Relaxed structures: AgZn2InTe4

In AgZn2InTe4, one In atom in 4 was replaced by Cd or Pb. All runs used one cell of 32 atoms, in which the atoms and the lattice relaxed.

Cd substituting for In in AgZn2InTe4 (I-42m), 1 in 4, spin-polarized, relaxed in r2SCAN:
{"group": "I-4m2", "cell": {"a": 8.872, "c": 25.325}, "sites": [["Ag", "4e", 0, 0, 0.2522], ["Ag", "4f", 0, 0.5, 0.0016], ["Cd", "2b", 0, 0, 0.5], ["In", "2a", 0, 0, 0], ["In", "2c", 0, 0.5, 0.25], ["In", "2d", 0, 0.5, 0.75], ["Te", "8i", 0, 0.2448, 0.1845], ["Te", "8i", 0, 0.2492, 0.6823], ["Te", "8i", 0, 0.2521, 0.4325], ["Te", "8i", 0, 0.2531, 0.9335], ["Zn", "16j", 0.2471, 0.252, 0.1248]]}

Cd substituting for In in AgZn2InTe4 (I-42m), 1 in 4, spin-polarized, relaxed in PBEsol:
{"group": "I-4m2", "cell": {"a": 8.829, "c": 24.855}, "sites": [["Ag", "4e", 0, 0, 0.2519], ["Ag", "4f", 0, 0.5, 0.0013], ["Cd", "2b", 0, 0, 0.5], ["In", "2a", 0, 0, 0], ["In", "2c", 0, 0.5, 0.25], ["In", "2d", 0, 0.5, 0.75], ["Te", "8i", 0, 0.243, 0.1845], ["Te", "8i", 0, 0.2467, 0.6825], ["Te", "8i", 0, 0.2533, 0.4333], ["Te", "8i", 0, 0.2554, 0.9335], ["Zn", "16j", 0.2474, 0.2526, 0.1245]]}

Cd substituting for In in AgZn2InTe4 (I-42m), 1 in 4, spin-polarized, relaxed in HSE06:
{"group": "I-4m2", "cell": {"a": 8.868, "c": 25.544}, "sites": [["Ag", "4e", 0, 0, 0.2523], ["Ag", "4f", 0, 0.5, 0.0015], ["Cd", "2b", 0, 0, 0.5], ["In", "2a", 0, 0, 0], ["In", "2c", 0, 0.5, 0.25], ["In", "2d", 0, 0.5, 0.75], ["Te", "8i", 0, 0.2455, 0.185], ["Te", "8i", 0, 0.2501, 0.6828], ["Te", "8i", 0, 0.2517, 0.4325], ["Te", "8i", 0, 0.2522, 0.9339], ["Zn", "16j", 0.247, 0.2516, 0.1249]]}

Pb substituting for In in AgZn2InTe4 (I-42m), 1 in 4, spin-polarized, relaxed in r2SCAN:
{"group": "I-4m2", "cell": {"a": 8.956, "c": 25.294}, "sites": [["Ag", "4e", 0, 0, 0.2538], ["Ag", "4f", 0, 0.5, 0.5023], ["In", "2a", 0, 0, 0], ["In", "2c", 0, 0.5, 0.25], ["In", "2d", 0, 0.5, 0.75], ["Pb", "2b", 0, 0, 0.5], ["Te", "8i", 0, 0.2436, 0.186], ["Te", "8i", 0, 0.2502, 0.9327], ["Te", "8i", 0, 0.2507, 0.6822], ["Te", "8i", 0, 0.2677, 0.4293], ["Zn", "16j", 0.2459, 0.2482, 0.1264]]}

Pb substituting for In in AgZn2InTe4 (I-42m), 1 in 4, spin-polarized, relaxed in PBEsol:
{"group": "I-4m2", "cell": {"a": 8.889, "c": 24.972}, "sites": [["Ag", "4e", 0, 0, 0.2534], ["Ag", "4f", 0, 0.5, 0.5024], ["In", "2a", 0, 0, 0], ["In", "2c", 0, 0.5, 0.25], ["In", "2d", 0, 0.5, 0.75], ["Pb", "2b", 0, 0, 0.5], ["Te", "8i", 0, 0.2418, 0.1859], ["Te", "8i", 0, 0.2482, 0.6824], ["Te", "8i", 0, 0.2524, 0.9328], ["Te", "8i", 0, 0.2696, 0.4297], ["Zn", "16j", 0.2463, 0.2483, 0.1263]]}

Pb substituting for In in AgZn2InTe4 (I-42m), 1 in 4, spin-polarized, relaxed in HSE06:
{"group": "I-4m2", "cell": {"a": 8.945, "c": 25.524}, "sites": [["Ag", "4e", 0, 0, 0.2539], ["Ag", "4f", 0, 0.5, 0.5025], ["In", "2a", 0, 0, 0], ["In", "2c", 0, 0.5, 0.25], ["In", "2d", 0, 0.5, 0.75], ["Pb", "2b", 0, 0, 0.5], ["Te", "8i", 0, 0.2443, 0.1865], ["Te", "8i", 0, 0.249, 0.9331], ["Te", "8i", 0, 0.2517, 0.6826], ["Te", "8i", 0, 0.2673, 0.4298], ["Zn", "16j", 0.2455, 0.2482, 0.1265]]}
